Crystal record: CaCrCoC2 (I-4m2)

This crystal was built from CaFeCoC2 (I-4m2) by replacing Fe by Cr.

Method
The geometry is from r2SCAN (our DFT code, 500 eV cutoff) under symmetry constraints. Single-point runs followed with PBEsol+SOC (VASP). Values from PBEsol (our DFT code) follow a separate relaxation.

Computing times, on virtual CPUs of a shared AMD EPYC server
Method | k-points | One run
r2SCAN (our DFT code) | 11×11×11 | 95 s on 1 CPU
PBEsol (our DFT code) | 11×11×11 | 56 s on 1 CPU
PBEsol+SOC (VASP) | 11×11×11 | not given
r2SCAN+rVV10 (VASP) | 11×11×11 | not given
MS-PBEl (VASP) | 11×11×11 | not given
One run is the wall time to compute the 5-atom cell from scratch, at fixed geometry with those k-points, plus any analysis of its bands, orbitals and charges, which differs between methods.

r2SCAN tends to overstate a metal's moments. The formation energy's elemental references include diamond-cubic C. The density of states is a broadened average over interpolated bands, and can be 20% or more from the value at the Fermi level itself. The spins were started parallel, and another order may lie lower.

Structure
data_CaCrCoC2
_symmetry_space_group_name_H-M 'I-4m2'
_symmetry_Int_Tables_number 119
_cell_length_a 3.51
_cell_length_b 3.51
_cell_length_c 9.962
_cell_angle_alpha 90
_cell_angle_beta 90
_cell_angle_gamma 90
loop_
_atom_site_label
_atom_site_fract_x
_atom_site_fract_y
_atom_site_fract_z
C1 0 0 0.3325
Ca1 0 0 0
Cr1 0 0.5 0.25
Co1 0.5 0 0.25

Properties
Property | r2SCAN | PBEsol | PBEsol+SOC
Formation energy (eV/atom) | −0.098 | −0.131 | n/a
Spin moment per atom (μB) | 0.28 | 0.12 | 0.13
Volume per atom (Å³) | 12.27 | 11.97 | n/a
Bulk modulus (GPa) | 112 | 116 | n/a
Density of states at E_F (states/eV per atom) | 0.37 | 0.72 | 0.72
Shear modulus (GPa) | 56 | 64 | n/a

It has no band gap in r2SCAN, and the states at the Fermi level are mainly Cr d and Co d. The hybrid HSE06 in our DFT code has no result, as its electronic state failed the program's own checks. The hybrid HISS in our DFT code has no result, as its electronic state failed the program's own checks.

Stability
At 0 K, PBEsol finds no imaginary vibration at the zone centre.